Relaxed structures: CO2

Hydrostatic pressure was applied to CO2. The atoms and the lattice relaxed at each pressure.

CO2 (P42/mnm), relaxed in PBEsol+D3 (GPAW):
{"group": "P4_2/mnm", "cell": {"a": 4.346, "c": 4.521}, "sites": [["C", "2b", 0, 0, 0.5], ["O", "4g", 0.1901, 0.1901, 0.5]]}

CO2 (P42/mnm), at 0.5 GPa, relaxed in PBEsol+D3 (GPAW):
{"group": "P4_2/mnm", "cell": {"a": 4.206, "c": 4.538}, "sites": [["C", "2b", 0, 0, 0.5], ["O", "4g", 0.1964, 0.1964, 0.5]]}

CO2 (P42/mnm), at 0.5 GPa, relaxed in LDA (CP2K):
{"group": "P4_2/mnm", "cell": {"a": 4.046, "c": 4.385}, "sites": [["C", "2b", 0, 0, 0.5], ["O", "4g", 0.2038, 0.2038, 0.5]]}

CO2 (P42/mnm), at 1 GPa, relaxed in PBEsol+D3 (GPAW):
{"group": "P4_2/mnm", "cell": {"a": 4.123, "c": 4.526}, "sites": [["C", "2b", 0, 0, 0.5], ["O", "4g", 0.2003, 0.2003, 0.5]]}

CO2 (P42/mnm), at 1.5 GPa, relaxed in PBEsol+D3 (GPAW):
{"group": "P4_2/mnm", "cell": {"a": 4.063, "c": 4.508}, "sites": [["C", "2b", 0, 0, 0.5], ["O", "4g", 0.2032, 0.2032, 0.5]]}

CO2 (P42/mnm), at 1.5 GPa, relaxed in LDA (CP2K):
{"group": "P4_2/mnm", "cell": {"a": 3.965, "c": 4.355}, "sites": [["C", "2b", 0, 0, 0.5], ["O", "4g", 0.2079, 0.2079, 0.5]]}

CO2 (P42/mnm), at 2 GPa, relaxed in PBEsol+D3 (GPAW):
{"group": "P4_2/mnm", "cell": {"a": 4.016, "c": 4.489}, "sites": [["C", "2b", 0, 0, 0.5], ["O", "4g", 0.2055, 0.2055, 0.5]]}
